Relaxed structures: TaNb7As3P5

In TaNb7As3P5, one Nb atom in 14 (site 2 of 4) was replaced by Ti or Mo. All runs used one cell of 32 atoms, in which the atoms and the lattice relaxed.

TaNb7As3P5 (C2), relaxed in GAM (VASP):
{"group": "C2", "cell": {"a": 10.586, "b": 11.112, "c": 4.747, "beta": 116.36}, "sites": [["As", "2b", 0, 0.8315, 0.5], ["As", "4c", 0.1231, 0.0815, 0.8666], ["Nb", "2b", 0, 0.2589, 0.5], ["Nb", "4c", 0.1213, 0.5007, 0.8717], ["Nb", "4c", 0.1331, 0.999, 0.3736], ["Nb", "4c", 0.2467, 0.2522, 0.2575], ["P", "2a", 0, 0.3326, 0], ["P", "4c", 0.1244, 0.5815, 0.3755], ["P", "4c", 0.249, 0.8304, 0.238], ["Ta", "2a", 0, 0.7472, 0]]}

TaNb7As3P5 (C2), relaxed in r2SCAN+rVV10 (our DFT code):
{"group": "C2", "cell": {"a": 10.662, "b": 11.524, "c": 4.777, "beta": 116.44}, "sites": [["As", "2b", 0, 0.8323, 0.5], ["As", "4c", 0.1239, 0.0829, 0.8706], ["Nb", "2b", 0, 0.2555, 0.5], ["Nb", "4c", 0.122, 0.4995, 0.8713], ["Nb", "4c", 0.1308, 0.9986, 0.3753], ["Nb", "4c", 0.2477, 0.2507, 0.2543], ["P", "2a", 0, 0.3337, 0], ["P", "4c", 0.1247, 0.5828, 0.3744], ["P", "4c", 0.2489, 0.832, 0.2435], ["Ta", "2a", 0, 0.7468, 0]]}

TaNb7As3P5 (C2), relaxed in HSE06 (our DFT code):
{"group": "C2", "cell": {"a": 10.624, "b": 11.469, "c": 4.76, "beta": 116.43}, "sites": [["As", "2b", 0, 0.8326, 0.5], ["As", "4c", 0.124, 0.0829, 0.8705], ["Nb", "2b", 0, 0.2556, 0.5], ["Nb", "4c", 0.1219, 0.4994, 0.8716], ["Nb", "4c", 0.1307, 0.9987, 0.3751], ["Nb", "4c", 0.2477, 0.2508, 0.2544], ["P", "2a", 0, 0.3336, 0], ["P", "4c", 0.1248, 0.5824, 0.375], ["P", "4c", 0.2493, 0.8321, 0.2437], ["Ta", "2a", 0, 0.7469, 0]]}

Ti substituting for Nb (site 2 of 4) in TaNb7As3P5 (C2), 1 in 14, relaxed in r2SCAN (our DFT code):
32
Lattice="5.3413 5.7927 -0.0068 5.3384 -5.7899 -0.0053 4.2815 0.0022 -8.5523" pbc="T T T"
P 9.626 1.9 -8.551
Nb 13.317 0.029 -8.078
P 8.028 -0.946 -8.01
P 6.396 1.952 -7.466
Nb 11.763 2.899 -7.539
Ti 10.12 0.011 -6.962
As 4.798 -0.961 -6.941
As 8.552 -3.843 -6.423
Nb 8.542 2.841 -6.414
As 12.289 -0.944 -5.916
Nb 6.98 0.017 -5.876
P 10.705 1.927 -5.377
Nb 5.356 2.892 -5.306
P 9.077 -0.951 -4.825
Nb 3.777 0.019 -4.765
Ta 7.479 -2.852 -4.285
P 7.481 1.926 -4.283
Nb 11.179 0.022 -3.798
P 5.879 -0.958 -3.749
Nb 9.615 2.888 -3.262
P 4.254 1.946 -3.191
As 2.657 -0.968 -2.665
Nb 7.984 0.005 -2.689
As 6.412 -3.848 -2.144
Nb 6.408 2.828 -2.137
As 10.165 -0.961 -1.621
Nb 4.834 0.01 -1.602
P 8.569 1.949 -1.097
Nb 3.214 2.888 -1.03
P 6.943 -0.953 -0.536
Nb 1.644 0.019 -0.486
Ta 5.339 -2.847 -0.008

Ti substituting for Nb (site 2 of 4) in TaNb7As3P5 (C2), 1 in 14, relaxed in PBEsol (our DFT code):
32
Lattice="5.3118 5.7016 -0.0051 5.3109 -5.7008 -0.0031 4.2557 0.0018 -8.5112" pbc="T T T"
P 9.571 1.87 -8.505
P 7.985 -0.924 -7.967
Nb 13.248 0.025 -8.038
Nb 11.696 2.847 -7.503
P 6.358 1.925 -7.423
As 4.768 -0.943 -6.905
Ti 10.067 0.008 -6.926
As 8.505 -3.782 -6.39
Nb 8.494 2.79 -6.381
As 12.219 -0.926 -5.889
Nb 6.937 0.012 -5.846
P 10.645 1.897 -5.357
Nb 5.324 2.84 -5.275
P 9.03 -0.93 -4.805
Nb 3.753 0.016 -4.742
Ta 7.438 -2.814 -4.262
P 7.44 1.898 -4.26
Nb 11.121 0.018 -3.778
P 5.844 -0.938 -3.728
P 4.229 1.918 -3.169
Nb 9.562 2.834 -3.247
As 2.64 -0.951 -2.65
Nb 7.943 0.001 -2.673
As 6.378 -3.788 -2.131
Nb 6.372 2.776 -2.125
As 10.112 -0.944 -1.612
Nb 4.806 0.005 -1.594
P 8.521 1.92 -1.094
Nb 3.196 2.836 -1.021
P 6.905 -0.93 -0.528
Nb 1.635 0.016 -0.481
Ta 5.311 -2.809 -0.007

Ti substituting for Nb (site 2 of 4) in TaNb7As3P5 (C2), 1 in 14, relaxed in GAM (VASP):
32
Lattice="5.3237 5.53 -0.015 5.3214 -5.5279 -0.0114 4.2792 0.0035 -8.4907" pbc="T T T"
P 9.607 1.827 -8.49
Nb 13.283 0.018 -8.06
P 8.019 -0.879 -7.947
Nb 11.736 2.75 -7.521
P 6.372 1.886 -7.388
As 4.779 -0.9 -6.881
Ti 10.092 -0.008 -6.926
As 8.536 -3.655 -6.383
Nb 8.521 2.677 -6.374
As 12.259 -0.875 -5.905
Nb 6.964 -0.003 -5.83
P 10.689 1.857 -5.384
Nb 5.343 2.739 -5.246
P 9.056 -0.889 -4.812
Nb 3.779 0.008 -4.709
Ta 7.459 -2.73 -4.261
P 7.462 1.858 -4.257
Nb 11.141 0.01 -3.805
P 5.864 -0.898 -3.721
Nb 9.59 2.733 -3.276
P 4.23 1.88 -3.146
Nb 7.958 -0.014 -2.684
As 2.639 -0.909 -2.637
As 6.396 -3.658 -2.133
Nb 6.389 2.657 -2.127
As 10.147 -0.9 -1.635
Nb 4.823 -0.01 -1.595
P 8.557 1.883 -1.129
Nb 3.206 2.736 -1
P 6.919 -0.888 -0.541
Nb 1.65 0.008 -0.459
Ta 5.323 -2.724 -0.013

Ti substituting for Nb (site 2 of 4) in TaNb7As3P5 (C2), 1 in 14, relaxed in r2SCAN+rVV10 (our DFT code):
32
Lattice="5.3329 5.7723 -0.0068 5.3297 -5.7694 -0.0052 4.2746 0.0024 -8.5375" pbc="T T T"
P 9.61 1.893 -8.535
Nb 13.297 0.029 -8.064
P 8.016 -0.942 -7.996
P 6.385 1.946 -7.452
Nb 11.744 2.888 -7.526
As 4.79 -0.957 -6.928
Ti 10.105 0.011 -6.949
As 8.539 -3.829 -6.412
Nb 8.528 2.831 -6.403
As 12.269 -0.94 -5.906
Nb 6.968 0.016 -5.866
P 10.688 1.92 -5.37
Nb 5.347 2.882 -5.297
P 9.063 -0.947 -4.818
Nb 3.77 0.019 -4.758
Ta 7.467 -2.843 -4.277
P 7.469 1.92 -4.275
Nb 11.162 0.022 -3.79
P 5.869 -0.954 -3.742
Nb 9.6 2.877 -3.257
P 4.247 1.94 -3.185
As 2.652 -0.964 -2.661
Nb 7.972 0.004 -2.684
As 6.402 -3.834 -2.14
Nb 6.398 2.818 -2.133
As 10.149 -0.957 -1.618
Nb 4.826 0.009 -1.6
P 8.556 1.943 -1.095
Nb 3.209 2.877 -1.028
P 6.932 -0.948 -0.534
Nb 1.64 0.019 -0.486
Ta 5.33 -2.838 -0.008

Ti substituting for Nb (site 2 of 4) in TaNb7As3P5 (C2), 1 in 14, relaxed in HSE06 (our DFT code):
32
Lattice="5.3238 5.7254 -0.0068 5.3219 -5.7236 -0.005 4.2677 0.0021 -8.511" pbc="T T T"
P 9.594 1.877 -8.507
P 8.002 -0.931 -7.97
Nb 13.276 0.024 -8.037
Nb 11.726 2.865 -7.503
P 6.378 1.93 -7.426
As 4.783 -0.949 -6.906
Ti 10.089 0.003 -6.929
As 8.525 -3.801 -6.391
Nb 8.513 2.809 -6.383
As 12.25 -0.931 -5.887
Nb 6.958 0.014 -5.847
P 10.667 1.9 -5.358
Nb 5.336 2.861 -5.282
P 9.05 -0.936 -4.804
Nb 3.765 0.014 -4.744
Ta 7.455 -2.822 -4.265
P 7.455 1.908 -4.261
Nb 11.146 0.016 -3.776
P 5.858 -0.944 -3.731
P 4.244 1.925 -3.173
Nb 9.584 2.852 -3.247
As 2.648 -0.955 -2.651
Nb 7.96 0.001 -2.677
As 6.391 -3.804 -2.132
Nb 6.387 2.795 -2.125
As 10.132 -0.949 -1.613
Nb 4.819 0.007 -1.596
P 8.539 1.926 -1.096
Nb 3.203 2.854 -1.023
P 6.923 -0.937 -0.533
Nb 1.637 0.014 -0.486
Ta 5.324 -2.815 -0.005

Mo substituting for Nb (site 2 of 4) in TaNb7As3P5 (C2), 1 in 14, relaxed in r2SCAN (our DFT code):
32
Lattice="5.3498 5.759 -0.0095 5.3516 -5.7607 -0.0108 4.2968 -0.0016 -8.5369" pbc="T T T"
P 9.654 1.9 -8.525
Nb 13.363 0.014 -8.071
P 8.075 -0.941 -7.995
P 6.409 1.934 -7.451
Nb 11.781 2.858 -7.52
Mo 10.151 0.014 -6.964
As 4.815 -0.959 -6.927
As 8.579 -3.83 -6.418
Nb 8.573 2.801 -6.415
As 12.307 -0.951 -5.915
Nb 6.989 0.009 -5.864
P 10.724 1.921 -5.39
Nb 5.36 2.876 -5.298
P 9.107 -0.942 -4.838
Nb 3.783 0.017 -4.761
Ta 7.499 -2.847 -4.291
P 7.491 1.917 -4.276
Nb 11.205 0.011 -3.811
P 5.897 -0.955 -3.743
Nb 9.633 2.859 -3.263
P 4.259 1.932 -3.185
As 2.665 -0.96 -2.661
Nb 8.005 0.016 -2.692
As 6.432 -3.832 -2.147
Nb 6.423 2.801 -2.137
As 10.185 -0.96 -1.63
Nb 4.847 0.005 -1.588
P 8.592 1.937 -1.102
Nb 3.217 2.866 -1.02
P 6.945 -0.938 -0.524
Nb 1.654 0.017 -0.481
Ta 5.356 -2.834 -0.013

Mo substituting for Nb (site 2 of 4) in TaNb7As3P5 (C2), 1 in 14, relaxed in PBEsol (our DFT code):
32
Lattice="5.3171 5.6875 -0.0089 5.3186 -5.6888 -0.0102 4.2696 -0.0015 -8.4865" pbc="T T T"
P 9.594 1.88 -8.476
Nb 13.281 0.013 -8.024
P 8.019 -0.926 -7.947
Nb 11.709 2.821 -7.476
P 6.369 1.913 -7.403
As 4.782 -0.945 -6.885
Mo 10.089 0.009 -6.921
As 8.525 -3.782 -6.379
Nb 8.519 2.764 -6.377
As 12.236 -0.936 -5.881
Nb 6.944 0.007 -5.829
P 10.657 1.901 -5.359
Nb 5.326 2.837 -5.268
P 9.052 -0.926 -4.81
Nb 3.759 0.013 -4.731
Ta 7.452 -2.816 -4.265
P 7.444 1.897 -4.25
Nb 11.137 0.009 -3.788
P 5.858 -0.938 -3.719
P 4.234 1.912 -3.162
Nb 9.573 2.822 -3.244
Nb 7.956 0.01 -2.675
As 2.646 -0.945 -2.643
As 6.391 -3.782 -2.133
Nb 6.384 2.765 -2.124
As 10.125 -0.945 -1.621
Nb 4.815 0.002 -1.58
P 8.538 1.918 -1.099
Nb 3.198 2.826 -1.013
P 6.906 -0.923 -0.522
Nb 1.642 0.013 -0.477
Ta 5.324 -2.803 -0.01

Mo substituting for Nb (site 2 of 4) in TaNb7As3P5 (C2), 1 in 14, relaxed in GAM (VASP):
32
Lattice="5.3169 5.5237 -0.0159 5.3178 -5.5246 -0.0154 4.2789 0.0001 -8.4652" pbc="T T T"
Ta 9.604 -2.726 -8.479
P 9.602 1.842 -8.463
Nb 13.278 0.012 -8.036
P 8.028 -0.89 -7.927
Nb 11.715 2.722 -7.485
P 6.367 1.876 -7.369
As 4.779 -0.905 -6.862
Mo 10.088 0 -6.918
As 8.533 -3.66 -6.368
Nb 8.526 2.649 -6.367
As 12.253 -0.896 -5.885
Nb 6.955 -0.004 -5.813
P 10.673 1.864 -5.373
Nb 5.332 2.741 -5.239
P 9.055 -0.889 -4.812
Nb 3.776 0.01 -4.699
Ta 7.457 -2.737 -4.261
P 7.448 1.859 -4.246
Nb 11.128 0.006 -3.813
P 5.861 -0.901 -3.71
Nb 9.574 2.726 -3.265
P 4.225 1.875 -3.139
Nb 7.953 -0.003 -2.682
As 2.637 -0.904 -2.631
As 6.394 -3.661 -2.134
Nb 6.387 2.651 -2.124
As 10.138 -0.902 -1.635
Nb 4.821 -0.012 -1.574
P 8.551 1.88 -1.125
Nb 3.2 2.731 -0.993
P 6.905 -0.885 -0.532
Nb 1.655 0.009 -0.455

Mo substituting for Nb (site 2 of 4) in TaNb7As3P5 (C2), 1 in 14, relaxed in r2SCAN+rVV10 (our DFT code):
32
Lattice="5.3407 5.7401 -0.0096 5.3424 -5.7418 -0.0109 4.2897 -0.0016 -8.5217" pbc="T T T"
P 9.638 1.895 -8.511
Nb 13.341 0.013 -8.056
P 8.06 -0.938 -7.981
Nb 11.761 2.849 -7.506
P 6.398 1.928 -7.437
Mo 10.134 0.013 -6.952
As 4.807 -0.955 -6.915
As 8.564 -3.817 -6.407
Nb 8.558 2.792 -6.404
As 12.286 -0.947 -5.905
Nb 6.977 0.009 -5.854
P 10.706 1.915 -5.38
Nb 5.351 2.866 -5.289
P 9.092 -0.938 -4.83
Nb 3.776 0.016 -4.753
Ta 7.487 -2.839 -4.283
P 7.478 1.912 -4.269
Nb 11.186 0.011 -3.804
P 5.886 -0.951 -3.736
Nb 9.617 2.85 -3.257
P 4.252 1.926 -3.179
As 2.66 -0.957 -2.656
Nb 7.991 0.015 -2.688
As 6.421 -3.819 -2.143
Nb 6.412 2.793 -2.133
As 10.168 -0.956 -1.627
Nb 4.838 0.004 -1.586
P 8.577 1.931 -1.101
Nb 3.211 2.856 -1.019
P 6.934 -0.935 -0.523
Nb 1.65 0.016 -0.48
Ta 5.347 -2.826 -0.013

Mo substituting for Nb (site 2 of 4) in TaNb7As3P5 (C2), 1 in 14, relaxed in HSE06 (our DFT code):
32
Lattice="5.3265 5.7061 -0.0113 5.3282 -5.7077 -0.0119 4.2805 -0.0011 -8.4931" pbc="T T T"
P 9.615 1.886 -8.482
P 8.041 -0.929 -7.953
Nb 13.309 0.013 -8.032
Nb 11.729 2.833 -7.482
P 6.388 1.917 -7.412
As 4.795 -0.947 -6.892
Mo 10.108 0.011 -6.93
As 8.542 -3.796 -6.387
Nb 8.539 2.778 -6.384
As 12.253 -0.941 -5.89
Nb 6.959 0.009 -5.835
P 10.675 1.903 -5.367
Nb 5.339 2.849 -5.271
P 9.072 -0.929 -4.819
Nb 3.766 0.014 -4.738
Ta 7.467 -2.822 -4.27
P 7.46 1.903 -4.257
Nb 11.157 0.009 -3.794
P 5.869 -0.942 -3.723
P 4.243 1.914 -3.167
Nb 9.59 2.833 -3.248
Nb 7.97 0.015 -2.68
As 2.654 -0.951 -2.647
As 6.404 -3.799 -2.137
Nb 6.397 2.777 -2.127
As 10.142 -0.95 -1.625
Nb 4.826 0.004 -1.581
P 8.551 1.92 -1.099
Nb 3.205 2.838 -1.016
P 6.917 -0.926 -0.522
Nb 1.648 0.014 -0.479
Ta 5.332 -2.81 -0.015
